Relaxed structures: BaAsBr

Superlattices of BaAsBr and BaPBr were built with (010) interfaces. Each has n planes of As and then n of P, and n was varied. Indices refer to the conventional cell of the ordered crystal (Cc). Each stands free: its atoms and lattice relaxed, so the two kinds of layer share one in-plane lattice. The two pure crystals are given unstrained, in the same structure.

Ba2AsPBr2 (P1), 3 + 3 superlattice, relaxed in PBEsol (GPAW):
18
Lattice="2.2824 -4.1794 -7.3397 2.3027 -4.1451 7.3264 -9.4308 -0.1395 -0.0129" pbc="T T T"
Ba -4.716 -4.169 -6.689
Br 2.797 -5.309 -4.248
P -2.976 -2.966 -4.119
Ba -0.008 -4.064 -3.09
Br -8.762 -1.289 -1.852
Ba -4.701 -4.447 -1.755
Br -1.789 -5.4 -0.598
As -7.49 -3.232 -0.425
Br 2.395 -5.562 0.593
As -2.831 -3.059 0.553
P -5.357 -7.138 1.666
Br -4.171 -1.104 1.796
Ba -0.166 -4.135 2.046
Ba -4.92 -4.126 2.848
P -7.609 -3.066 4.227
Br -2.341 -5.616 4.282
As -2.756 -3.161 5.273
Ba 0.076 -4.294 6.582

Ba2AsPBr2 (Pc), 4 + 4 superlattice, relaxed in PBEsol (GPAW):
{"group": "Pc", "cell": {"a": 9.37, "b": 9.729, "c": 9.88, "beta": 120.57}, "sites": [["As", "2a", 0.3885, 0.4278, 0.8559], ["As", "2a", 0.8832, 0.3159, 0.8591], ["Ba", "2a", 0.2445, 0.3116, 0.4908], ["Ba", "2a", 0.2553, 0.1788, 0.0032], ["Ba", "2a", 0.744, 0.0625, 0.9936], ["Ba", "2a", 0.7569, 0.4294, 0.5014], ["Br", "2a", 0.1207, 0.066, 0.6501], ["Br", "2a", 0.1223, 0.4359, 0.1482], ["Br", "2a", 0.6171, 0.1841, 0.6448], ["Br", "2a", 0.6239, 0.3148, 0.1537], ["P", "2a", 0.3703, 0.0625, 0.3515], ["P", "2a", 0.8733, 0.1827, 0.3477]]}
